Relaxed structures: Ge3Si5

Shear strain was applied to Ge3Si5 between [1-100] and [11-20]. The strain is the decrease of the right angle between them, in hundredths of a radian. Only the atoms relaxed in the strained cells.

Ge3Si5 (P3m1), +1.8% shear strain between [1-100] and [11-20], relaxed in PBE (GPAW):
8
Lattice="3.4198 1.9948 0 -3.3844 1.9336 0 0 0 12.9734" pbc="T T T"
Si 0 0.005 0.401
Ge 0 0.007 2.847
Si 1.152 1.969 3.683
Si 1.152 1.969 6.067
Si 0 0.005 6.835
Ge 0 0.006 9.274
Ge 1.152 1.968 10.173
Si 1.152 1.969 12.613

Ge3Si5 (P3m1), +3.6% shear strain between [1-100] and [11-20], relaxed in PBE (GPAW):
8
Lattice="3.4375 2.0254 0 -3.3667 1.903 0 0 0 12.9734" pbc="T T T"
Si -0.001 0.01 0.402
Ge 0 0.014 2.847
Si 1.17 1.973 3.683
Si 1.17 1.974 6.067
Si 0 0.012 6.834
Ge 0 0.014 9.272
Ge 1.169 1.97 10.175
Si 1.17 1.972 12.614

Ge3Si5 (P3m1), +5.4% shear strain between [1-100] and [11-20], relaxed in PBE (GPAW):
8
Lattice="3.4551 2.0561 0 -3.3491 1.8723 0 0 0 12.9734" pbc="T T T"
Si -0.001 0.015 0.402
Ge -0.001 0.021 2.848
Si 1.188 1.978 3.683
Si 1.188 1.979 6.066
Si -0.001 0.018 6.833
Ge -0.001 0.021 9.271
Ge 1.187 1.973 10.175
Si 1.188 1.976 12.615
